Relaxed structures: Sc2GeO5

A uniaxial stress strained Sc2GeO5 along [010]. Positive strain is tensile. The atoms and the rest of the lattice relaxed, so that the only stress is the imposed one.

Sc2GeO5 (C2/c), relaxed in r2SCAN (our DFT code):
{"group": "C2/c", "cell": {"a": 10.918, "b": 10.491, "c": 10.654, "beta": 93.47}, "sites": [["Ge", "4e", 0, 0.3563, 0.25], ["Ge", "8f", 0.1674, 0.1063, 0.044], ["O", "4e", 0, 0.2631, 0.75], ["O", "8f", 0.0127, 0.4518, 0.1149], ["O", "8f", 0.0319, 0.1935, 0.0466], ["O", "8f", 0.1366, 0.2694, 0.2805], ["O", "8f", 0.1538, 0.0443, 0.6135], ["O", "8f", 0.1663, 0.2975, 0.5749], ["O", "8f", 0.176, 0.0464, 0.8881], ["O", "8f", 0.1971, 0.3224, 0.8962], ["Sc", "8f", 0.0113, 0.3595, 0.9299], ["Sc", "8f", 0.1548, 0.1488, 0.4382], ["Sc", "8f", 0.1767, 0.1848, 0.7454]]}

Sc2GeO5 (C2/c), relaxed in PBEsol (our DFT code):
{"group": "C2/c", "cell": {"a": 10.907, "b": 10.451, "c": 10.618, "beta": 93.25}, "sites": [["Ge", "4e", 0, 0.3543, 0.25], ["Ge", "8f", 0.1675, 0.1082, 0.0434], ["O", "4e", 0, 0.2636, 0.75], ["O", "8f", 0.0123, 0.4517, 0.1142], ["O", "8f", 0.0303, 0.1946, 0.0478], ["O", "8f", 0.1381, 0.2678, 0.2799], ["O", "8f", 0.1544, 0.0439, 0.6136], ["O", "8f", 0.1663, 0.2969, 0.575], ["O", "8f", 0.1757, 0.046, 0.887], ["O", "8f", 0.1957, 0.3202, 0.8971], ["Sc", "8f", 0.0107, 0.3596, 0.9298], ["Sc", "8f", 0.1555, 0.1483, 0.4386], ["Sc", "8f", 0.1761, 0.1848, 0.7448]]}

Sc2GeO5 (C2/c), relaxed in SG4 (VASP):
{"group": "C2/c", "cell": {"a": 10.92, "b": 10.467, "c": 10.634, "beta": 93.33}, "sites": [["Ge", "4e", 0, 0.3546, 0.25], ["Ge", "8f", 0.1675, 0.1081, 0.0433], ["O", "4e", 0, 0.2634, 0.75], ["O", "8f", 0.0122, 0.4517, 0.1145], ["O", "8f", 0.0308, 0.1945, 0.0477], ["O", "8f", 0.1377, 0.2683, 0.2801], ["O", "8f", 0.1545, 0.0435, 0.6135], ["O", "8f", 0.1663, 0.297, 0.575], ["O", "8f", 0.1756, 0.0461, 0.8872], ["O", "8f", 0.1961, 0.3203, 0.8971], ["Sc", "8f", 0.0109, 0.3595, 0.9299], ["Sc", "8f", 0.1553, 0.1484, 0.4386], ["Sc", "8f", 0.1763, 0.1845, 0.7448]]}

Sc2GeO5 (C2/c), -2% uniaxial strain along [010], relaxed in r2SCAN (our DFT code):
{"group": "C2/c", "cell": {"a": 10.989, "b": 10.282, "c": 10.714, "beta": 93.29}, "sites": [["Ge", "4e", 0, 0.3538, 0.25], ["Ge", "8f", 0.1678, 0.1089, 0.0434], ["O", "4e", 0, 0.2631, 0.75], ["O", "8f", 0.0122, 0.4505, 0.1152], ["O", "8f", 0.0308, 0.193, 0.047], ["O", "8f", 0.1369, 0.2671, 0.2791], ["O", "8f", 0.1549, 0.0436, 0.6138], ["O", "8f", 0.1666, 0.2991, 0.5752], ["O", "8f", 0.176, 0.0471, 0.8885], ["O", "8f", 0.1963, 0.3207, 0.8981], ["Sc", "8f", 0.0109, 0.359, 0.9292], ["Sc", "8f", 0.1549, 0.149, 0.4386], ["Sc", "8f", 0.1769, 0.1852, 0.7449]]}

Sc2GeO5 (C2/c), -2% uniaxial strain along [010], relaxed in PBEsol (our DFT code):
{"group": "C2/c", "cell": {"a": 10.98, "b": 10.242, "c": 10.676, "beta": 93.06}, "sites": [["Ge", "4e", 0, 0.3517, 0.25], ["Ge", "8f", 0.1681, 0.1111, 0.0425], ["O", "4e", 0, 0.2635, 0.75], ["O", "8f", 0.0116, 0.4503, 0.1144], ["O", "8f", 0.0292, 0.1939, 0.0483], ["O", "8f", 0.1385, 0.2654, 0.2783], ["O", "8f", 0.156, 0.0431, 0.6139], ["O", "8f", 0.1665, 0.2988, 0.5752], ["O", "8f", 0.1755, 0.0465, 0.8871], ["O", "8f", 0.1947, 0.3182, 0.8994], ["Sc", "8f", 0.0102, 0.3591, 0.9291], ["Sc", "8f", 0.1555, 0.1486, 0.4389], ["Sc", "8f", 0.1763, 0.1852, 0.7442]]}

Sc2GeO5 (C2/c), -2% uniaxial strain along [010], relaxed in SG4 (VASP):
{"group": "C2/c", "cell": {"a": 10.994, "b": 10.258, "c": 10.691, "beta": 93.13}, "sites": [["Ge", "4e", 0, 0.352, 0.25], ["Ge", "8f", 0.1681, 0.1111, 0.0424], ["O", "4e", 0, 0.2633, 0.75], ["O", "8f", 0.0115, 0.4503, 0.1148], ["O", "8f", 0.0297, 0.1938, 0.0482], ["O", "8f", 0.1381, 0.2659, 0.2785], ["O", "8f", 0.1561, 0.0427, 0.6138], ["O", "8f", 0.1665, 0.2987, 0.5753], ["O", "8f", 0.1756, 0.0467, 0.8875], ["O", "8f", 0.1952, 0.3182, 0.8994], ["Sc", "8f", 0.0105, 0.3591, 0.9292], ["Sc", "8f", 0.1553, 0.1486, 0.4389], ["Sc", "8f", 0.1765, 0.1849, 0.7441]]}

Sc2GeO5 (C2/c), -1% uniaxial strain along [010], relaxed in r2SCAN (our DFT code):
{"group": "C2/c", "cell": {"a": 10.953, "b": 10.386, "c": 10.684, "beta": 93.38}, "sites": [["Ge", "4e", 0, 0.3551, 0.25], ["Ge", "8f", 0.1676, 0.1075, 0.0437], ["O", "4e", 0, 0.2631, 0.75], ["O", "8f", 0.0126, 0.4512, 0.1151], ["O", "8f", 0.0314, 0.1933, 0.0468], ["O", "8f", 0.1368, 0.2683, 0.2798], ["O", "8f", 0.1542, 0.044, 0.6137], ["O", "8f", 0.1664, 0.2983, 0.575], ["O", "8f", 0.176, 0.0468, 0.8883], ["O", "8f", 0.1967, 0.3216, 0.8971], ["Sc", "8f", 0.0111, 0.3593, 0.9296], ["Sc", "8f", 0.1549, 0.1489, 0.4384], ["Sc", "8f", 0.1768, 0.185, 0.7452]]}

Sc2GeO5 (C2/c), -1% uniaxial strain along [010], relaxed in PBEsol (our DFT code):
{"group": "C2/c", "cell": {"a": 10.944, "b": 10.346, "c": 10.647, "beta": 93.16}, "sites": [["Ge", "4e", 0, 0.353, 0.25], ["Ge", "8f", 0.1678, 0.1097, 0.043], ["O", "4e", 0, 0.2636, 0.75], ["O", "8f", 0.012, 0.451, 0.1143], ["O", "8f", 0.0298, 0.1944, 0.0481], ["O", "8f", 0.1383, 0.2666, 0.2792], ["O", "8f", 0.1551, 0.0435, 0.6138], ["O", "8f", 0.1664, 0.2978, 0.5751], ["O", "8f", 0.1756, 0.0463, 0.8871], ["O", "8f", 0.1952, 0.3192, 0.8982], ["Sc", "8f", 0.0104, 0.3594, 0.9294], ["Sc", "8f", 0.1555, 0.1484, 0.4388], ["Sc", "8f", 0.1762, 0.185, 0.7445]]}

Sc2GeO5 (C2/c), -1% uniaxial strain along [010], relaxed in SG4 (VASP):
{"group": "C2/c", "cell": {"a": 10.956, "b": 10.362, "c": 10.663, "beta": 93.23}, "sites": [["Ge", "4e", 0, 0.3534, 0.25], ["Ge", "8f", 0.1678, 0.1096, 0.0429], ["O", "4e", 0, 0.2634, 0.75], ["O", "8f", 0.012, 0.451, 0.1146], ["O", "8f", 0.0302, 0.1942, 0.048], ["O", "8f", 0.1379, 0.2671, 0.2794], ["O", "8f", 0.1552, 0.0431, 0.6137], ["O", "8f", 0.1664, 0.2978, 0.5751], ["O", "8f", 0.1756, 0.0464, 0.8874], ["O", "8f", 0.1957, 0.3193, 0.8982], ["Sc", "8f", 0.0107, 0.3593, 0.9295], ["Sc", "8f", 0.1553, 0.1485, 0.4387], ["Sc", "8f", 0.1764, 0.1847, 0.7445]]}

Sc2GeO5 (C2/c), +1% uniaxial strain along [010], relaxed in r2SCAN (our DFT code):
{"group": "C2/c", "cell": {"a": 10.884, "b": 10.596, "c": 10.625, "beta": 93.56}, "sites": [["Ge", "4e", 0, 0.3575, 0.25], ["Ge", "8f", 0.1671, 0.1049, 0.0442], ["O", "4e", 0, 0.263, 0.75], ["O", "8f", 0.013, 0.4524, 0.1148], ["O", "8f", 0.0324, 0.1935, 0.0463], ["O", "8f", 0.1364, 0.2706, 0.2811], ["O", "8f", 0.1532, 0.0446, 0.6132], ["O", "8f", 0.1662, 0.2967, 0.5749], ["O", "8f", 0.1761, 0.0461, 0.8878], ["O", "8f", 0.1975, 0.3233, 0.8953], ["Sc", "8f", 0.0114, 0.3596, 0.9302], ["Sc", "8f", 0.1548, 0.1488, 0.438], ["Sc", "8f", 0.1766, 0.1846, 0.7457]]}

Sc2GeO5 (C2/c), +1% uniaxial strain along [010], relaxed in PBEsol (our DFT code):
{"group": "C2/c", "cell": {"a": 10.872, "b": 10.555, "c": 10.59, "beta": 93.35}, "sites": [["Ge", "4e", 0, 0.3556, 0.25], ["Ge", "8f", 0.1672, 0.1067, 0.0438], ["O", "4e", 0, 0.2635, 0.75], ["O", "8f", 0.0126, 0.4523, 0.114], ["O", "8f", 0.0309, 0.1948, 0.0475], ["O", "8f", 0.1379, 0.269, 0.2806], ["O", "8f", 0.1538, 0.0444, 0.6134], ["O", "8f", 0.1662, 0.2961, 0.5749], ["O", "8f", 0.1757, 0.0456, 0.8867], ["O", "8f", 0.1961, 0.3212, 0.8961], ["Sc", "8f", 0.0109, 0.3597, 0.9301], ["Sc", "8f", 0.1554, 0.1483, 0.4384], ["Sc", "8f", 0.1761, 0.1846, 0.7451]]}

Sc2GeO5 (C2/c), +1% uniaxial strain along [010], relaxed in SG4 (VASP):
{"group": "C2/c", "cell": {"a": 10.885, "b": 10.572, "c": 10.605, "beta": 93.43}, "sites": [["Ge", "4e", 0, 0.3559, 0.25], ["Ge", "8f", 0.1673, 0.1067, 0.0436], ["O", "4e", 0, 0.2633, 0.75], ["O", "8f", 0.0126, 0.4523, 0.1144], ["O", "8f", 0.0313, 0.1946, 0.0474], ["O", "8f", 0.1375, 0.2695, 0.2808], ["O", "8f", 0.1538, 0.044, 0.6133], ["O", "8f", 0.1661, 0.2962, 0.5749], ["O", "8f", 0.1758, 0.0457, 0.887], ["O", "8f", 0.1965, 0.3214, 0.8961], ["Sc", "8f", 0.0111, 0.3597, 0.9302], ["Sc", "8f", 0.1552, 0.1484, 0.4384], ["Sc", "8f", 0.1762, 0.1843, 0.7451]]}

Sc2GeO5 (C2/c), +2% uniaxial strain along [010], relaxed in r2SCAN (our DFT code):
{"group": "C2/c", "cell": {"a": 10.85, "b": 10.701, "c": 10.596, "beta": 93.65}, "sites": [["Ge", "4e", 0, 0.3587, 0.25], ["Ge", "8f", 0.1669, 0.1036, 0.0444], ["O", "4e", 0, 0.2629, 0.75], ["O", "8f", 0.0132, 0.453, 0.1147], ["O", "8f", 0.0329, 0.1934, 0.0461], ["O", "8f", 0.1362, 0.2718, 0.2817], ["O", "8f", 0.1529, 0.045, 0.6129], ["O", "8f", 0.1661, 0.2959, 0.5748], ["O", "8f", 0.1762, 0.0458, 0.8875], ["O", "8f", 0.1979, 0.3243, 0.8945], ["Sc", "8f", 0.0116, 0.3598, 0.9305], ["Sc", "8f", 0.1547, 0.1489, 0.4378], ["Sc", "8f", 0.1766, 0.1844, 0.7459]]}

Sc2GeO5 (C2/c), +2% uniaxial strain along [010], relaxed in PBEsol (our DFT code):
{"group": "C2/c", "cell": {"a": 10.837, "b": 10.66, "c": 10.562, "beta": 93.44}, "sites": [["Ge", "4e", 0, 0.3569, 0.25], ["Ge", "8f", 0.167, 0.1053, 0.044], ["O", "4e", 0, 0.2635, 0.75], ["O", "8f", 0.0128, 0.4529, 0.1139], ["O", "8f", 0.0314, 0.1947, 0.0472], ["O", "8f", 0.1377, 0.2702, 0.2813], ["O", "8f", 0.1534, 0.0448, 0.6132], ["O", "8f", 0.166, 0.2954, 0.5748], ["O", "8f", 0.1758, 0.0453, 0.8864], ["O", "8f", 0.1965, 0.3222, 0.8952], ["Sc", "8f", 0.0111, 0.3599, 0.9304], ["Sc", "8f", 0.1554, 0.1484, 0.4382], ["Sc", "8f", 0.176, 0.1844, 0.7453]]}

Sc2GeO5 (C2/c), +2% uniaxial strain along [010], relaxed in SG4 (VASP):
{"group": "C2/c", "cell": {"a": 10.851, "b": 10.676, "c": 10.576, "beta": 93.52}, "sites": [["Ge", "4e", 0, 0.3572, 0.25], ["Ge", "8f", 0.1671, 0.1052, 0.0439], ["O", "4e", 0, 0.2633, 0.75], ["O", "8f", 0.0128, 0.4529, 0.1142], ["O", "8f", 0.0319, 0.1945, 0.0471], ["O", "8f", 0.1373, 0.2706, 0.2815], ["O", "8f", 0.1533, 0.0445, 0.6131], ["O", "8f", 0.166, 0.2954, 0.5748], ["O", "8f", 0.1758, 0.0454, 0.8867], ["O", "8f", 0.1969, 0.3225, 0.8951], ["Sc", "8f", 0.0113, 0.3598, 0.9305], ["Sc", "8f", 0.1551, 0.1485, 0.4382], ["Sc", "8f", 0.1761, 0.1842, 0.7454]]}

Sc2GeO5 (C2/c), +2% uniaxial strain along [010], other dimensions held, relaxed in r2SCAN (our DFT code):
{"group": "C2/c", "cell": {"a": 10.918, "b": 10.701, "c": 10.654, "beta": 93.47}, "sites": [["Ge", "4e", 0, 0.3587, 0.25], ["Ge", "8f", 0.1672, 0.1039, 0.0442], ["O", "4e", 0, 0.2628, 0.75], ["O", "8f", 0.0129, 0.4529, 0.1147], ["O", "8f", 0.033, 0.1929, 0.0456], ["O", "8f", 0.136, 0.2721, 0.282], ["O", "8f", 0.1538, 0.045, 0.6126], ["O", "8f", 0.1661, 0.2958, 0.5749], ["O", "8f", 0.1762, 0.0461, 0.8879], ["O", "8f", 0.198, 0.3241, 0.8948], ["Sc", "8f", 0.0116, 0.3594, 0.9303], ["Sc", "8f", 0.1547, 0.1493, 0.4382], ["Sc", "8f", 0.1767, 0.1843, 0.7458]]}

Sc2GeO5 (C2/c), +2% uniaxial strain along [010], other dimensions held, relaxed in PBEsol (our DFT code):
{"group": "C2/c", "cell": {"a": 10.907, "b": 10.66, "c": 10.618, "beta": 93.25}, "sites": [["Ge", "4e", 0, 0.357, 0.25], ["Ge", "8f", 0.1673, 0.1056, 0.0438], ["O", "4e", 0, 0.2634, 0.75], ["O", "8f", 0.0125, 0.4528, 0.1139], ["O", "8f", 0.0315, 0.1942, 0.0467], ["O", "8f", 0.1374, 0.2706, 0.2816], ["O", "8f", 0.1543, 0.0449, 0.6128], ["O", "8f", 0.1661, 0.2953, 0.575], ["O", "8f", 0.1758, 0.0455, 0.8868], ["O", "8f", 0.1967, 0.3221, 0.8954], ["Sc", "8f", 0.011, 0.3595, 0.9302], ["Sc", "8f", 0.1553, 0.1488, 0.4386], ["Sc", "8f", 0.1762, 0.1844, 0.7452]]}

Sc2GeO5 (C2/c), +2% uniaxial strain along [010], other dimensions held, relaxed in SG4 (VASP):
{"group": "C2/c", "cell": {"a": 10.92, "b": 10.676, "c": 10.634, "beta": 93.33}, "sites": [["Ge", "4e", 0, 0.3572, 0.25], ["Ge", "8f", 0.1674, 0.1056, 0.0436], ["O", "4e", 0, 0.2632, 0.75], ["O", "8f", 0.0125, 0.4528, 0.1142], ["O", "8f", 0.032, 0.194, 0.0466], ["O", "8f", 0.137, 0.271, 0.2818], ["O", "8f", 0.1543, 0.0445, 0.6127], ["O", "8f", 0.166, 0.2953, 0.575], ["O", "8f", 0.1758, 0.0456, 0.8871], ["O", "8f", 0.1971, 0.3223, 0.8954], ["Sc", "8f", 0.0113, 0.3594, 0.9304], ["Sc", "8f", 0.1551, 0.1489, 0.4386], ["Sc", "8f", 0.1763, 0.1841, 0.7452]]}
